Relaxed structures: MnFe3N

Shear strain was applied to MnFe3N between [001] and [110]. The strain is the decrease of the right angle between them, in hundredths of a radian. Only the atoms relaxed in the strained cells.

MnFe3N (P4/mmm), +2.25% shear strain between [001] and [110], spin-polarized, relaxed in PBEsol (GPAW):
{"group": "C2/m", "cell": {"a": 5.337, "b": 5.336, "c": 3.662, "beta": 91.29}, "sites": [["Fe", "2a", 0, 0, 0], ["Fe", "4f", 0.25, 0.25, 0.5], ["Mn", "2b", 0, 0.5, 0], ["N", "2d", 0, 0.5, 0.5]]}

MnFe3N (P4/mmm), +4.5% shear strain between [001] and [110], spin-polarized, relaxed in PBEsol (GPAW) (doubtful):
{"group": "C2/m", "cell": {"a": 5.338, "b": 5.336, "c": 3.663, "beta": 92.58}, "sites": [["Fe", "2a", 0, 0, 0], ["Fe", "4f", 0.25, 0.25, 0.5], ["Mn", "2b", 0, 0.5, 0], ["N", "2d", 0, 0.5, 0.5]]}

MnFe3N (P4/mmm), +6.75% shear strain between [001] and [110], spin-polarized, relaxed in PBEsol (GPAW):
{"group": "C2/m", "cell": {"a": 5.339, "b": 5.336, "c": 3.664, "beta": 93.87}, "sites": [["Fe", "2a", 0, 0, 0], ["Fe", "4f", 0.25, 0.25, 0.5], ["Mn", "2b", 0, 0.5, 0], ["N", "2d", 0, 0.5, 0.5]]}
